Crystal record: MoNi9As2 (P4/mmm)

MoNi9As2 was modelled from MoNi9Sb2 (P4/mmm) by replacing Sb by As.

VASP relaxed the cell in r2SCAN, with PBE PAW potentials (Ni, As, Mo_sv), a 450 eV cutoff, Gaussian smearing of 0.1 eV. A copy was also relaxed with PBEsol (VASP) and the machine-learned potential MACE-MPA-0.

Computing times, on virtual CPUs of a shared AMD EPYC server
Method | k-points | One run
r2SCAN (VASP) | 9×9×3 | 4.9 min on 4 CPUs
PBEsol (VASP) | 9×9×3 | 1.8 min on 2 CPUs
v2-sregTM (VASP) | 9×9×3 | 5.6 min on 2 CPUs
MACE-MPA-0 | n/a | under 1 s on 1 CPU
One run is the wall time to compute the 12-atom cell from scratch, at fixed geometry with those k-points, plus any analysis of its bands, orbitals and charges, which differs between methods.

The properties listed below are for a state with no moment on Ni. The density of states is a broadened average over interpolated bands, and can be 20% or more from the value at the Fermi level itself.

The crystal is tetragonal (P4/mmm). Its primitive cell in POSCAR format:
MoNi9As2
1.0
3.556 0 0
0 3.556 0
0 0 10.8221
Ni Mo As
9 1 2
Direct
0.5 0.5 0
0 0.5 0.5
0.5 0 0.5
0.5 0.5 0.333
0.5 0.5 0.667
0 0.5 0.1653
0 0.5 0.8347
0.5 0 0.1653
0.5 0 0.8347
0 0 0
0 0 0.339
0 0 0.661

At 0 K, MACE-MPA-0 finds it unstable, with imaginary vibration in a supercell of 48 atoms (down to 39i cm⁻¹).

Property | r2SCAN | PBEsol | MACE-MPA-0
Formation energy (eV/atom) | −0.066 | −0.137 | −0.094
Volume per atom (Å³) | 11.40 | 11.28 | 11.77
Bulk modulus (GPa) | n/a | n/a | 178
Density of states within 0.4 eV of E_F (states/eV per atom) | 0.99 | 1.02 | n/a

It has no band gap in r2SCAN, and the states at the Fermi level are mainly Ni d.